Mo2SeTe3 (Pmn21)

The starting structure is that of MoTe2 (P6_3/mmc), with 1/4 of the Te replaced by Se in one ordered arrangement.

How was it computed?
We optimised the atoms and lattice with plane-wave rev-vdW-DF2 in Quantum ESPRESSO, keeping the symmetry. We then ran the hybrid HSE06 (VASP), r2SCAN+rVV10 (VASP) and vdW-DF-cx (VASP) on the result.

Computing times, on virtual CPUs of a shared server
Method | k-points | One run
rev-vdW-DF2 (Quantum ESPRESSO) | 7×4×2 | 3.5 min on 8 CPUs
vdW-DF-cx (VASP) | 7×4×2 | not given
r2SCAN+rVV10 (VASP) | 7×4×2 | not given
HSE06 (VASP) | 4×2×1 | not given
One run is the wall time to compute the 12-atom cell from scratch, at fixed geometry with those k-points, plus any analysis of its bands, orbitals and charges, which differs between methods.

The HSE06 k-mesh misses a band edge, which was reached by a step of 0.26 eV along the rev-vdW-DF2 bands. Spin-orbit coupling is left out of the properties listed below, though the crystal holds Te. In vdW-DF-cx, the conduction edge lies off the points of symmetry and was only roughly located, which at times puts the electron mass 10% or more off.

Where are the atoms?
The crystal is orthorhombic (Pmn21). Its primitive cell in fractional coordinates:
a, b, c = 3.486, 6.033, 13.928 Å; α, β, γ = 90°, 90°, 90°
Se 0.5 0.9191 0.3688
Se 0 0.0809 0.8688
Mo 0 0.0788 0.2537
Mo 0.5 0.9212 0.7537
Mo 0.5 0.5933 0.2528
Mo 0 0.4067 0.7528
Te 0 0.0782 0.6178
Te 0.5 0.9218 0.1178
Te 0.5 0.5828 0.6229
Te 0 0.4172 0.1229
Te 0 0.4192 0.384
Te 0.5 0.5808 0.884

What does the calculation predict?
Property | Method and value
Band gap (eV) | rev-vdW-DF2 gives 0.64, HSE06 gives 1.14, r2SCAN+rVV10 gives 0.78, vdW-DF-cx gives 0.68
Formation energy (eV/atom) | rev-vdW-DF2 gives −0.324
Volume per atom (Å³) | rev-vdW-DF2 gives 24.41
Harmonic-mean electron mass (m_e) | vdW-DF-cx gives 0.533
Harmonic-mean hole mass (m_e) | vdW-DF-cx gives 1.47

In rev-vdW-DF2 the gap is indirect; the valence edge is mainly Mo d; the conduction edge is mainly Mo d.